Relaxed structures: Na

In pure Na, a fraction x of the Na atoms was replaced by K. Every composition used one cell of 2 atoms, and the atoms and the lattice relaxed.

Na (Im-3m), relaxed in PBEsol (VASP):
{"group": "Im-3m", "cell": {"a": 4.152}, "sites": [["Na", "2a", 0, 0, 0]]}

KNa (Pm-3m), relaxed in PBEsol (VASP):
{"group": "Pm-3m", "cell": {"a": 4.704}, "sites": [["K", "1a", 0, 0, 0], ["Na", "1b", 0.5, 0.5, 0.5]]}
